BaMg6Ag4 (P-6m2)

The starting structure is a calculated one from the Alexandria database (agm006099369).

How was it computed?
The geometry is from r2SCAN (VASP, 520 eV cutoff) under symmetry constraints. Single-point runs followed with the hybrid HSE06 (VASP). Values from PBEsol (VASP) and the machine-learned potential MACE-MPA-0 follow a separate relaxation.

Computing times, on virtual CPUs of a shared Intel Xeon server
Method | k-points | One run
r2SCAN (VASP) | 5×5×7 | not given
r2SCAN (GPAW) | 5×5×7 | 9.3 min on 8 CPUs
PBEsol (VASP) | 5×5×7 | not given
mBEEF (VASP) | 5×5×7 | not given
r2SCAN+D4 (VASP) | 5×5×7 | not given
HSE06 (VASP) | 6×6×8 | not given
MACE-MPA-0 | n/a | under 1 s on 1 CPU
One run is the wall time to compute the 11-atom cell from scratch, at fixed geometry with those k-points, plus any analysis of its bands, orbitals and charges, which differs between methods. HSE06 (VASP) takes its exact exchange from every second k-point along each axis.

HSE06 tends to make a metal's bands too wide and its moments too large, so a GGA is often nearer to measurement. The density of states is a broadened average over interpolated bands, and can be 20% or more from the value at the Fermi level itself. The k-mesh alone can make changes of about 3% in the density of states, so its trend here is hardly resolved.

Where are the atoms?
data_BaMg6Ag4
_symmetry_space_group_name_H-M 'P-6m2'
_symmetry_Int_Tables_number 187
_cell_length_a 7.913
_cell_length_b 7.913
_cell_length_c 4.604
_cell_angle_alpha 90
_cell_angle_beta 90
_cell_angle_gamma 120
loop_
_atom_site_label
_atom_site_fract_x
_atom_site_fract_y
_atom_site_fract_z
Mg1 0.1997 0.3995 0
Mg2 0.2557 0.1278 0.5
Ag1 0 0 0
Ag2 0.0841 0.5421 0.5
Ba1 0.6667 0.3333 0

What is known of its stability?
At 0 K, MACE-MPA-0 finds no imaginary vibration in a supercell of 22 atoms.

What does the calculation predict?
Property | Method and value
Formation energy (eV/atom) | r2SCAN gives −0.171, PBEsol gives −0.192, MACE-MPA-0 gives −0.212
Volume per atom (Å³) | r2SCAN gives 22.70, PBEsol gives 22.20, MACE-MPA-0 gives 23.26
Bulk modulus (GPa) | MACE-MPA-0 gives 39
Density of states within 0.4 eV of E_F (states/eV per atom) | r2SCAN gives 0.52, HSE06 gives 0.44, PBEsol gives 0.54

It has no band gap in r2SCAN. It has none in HSE06 either.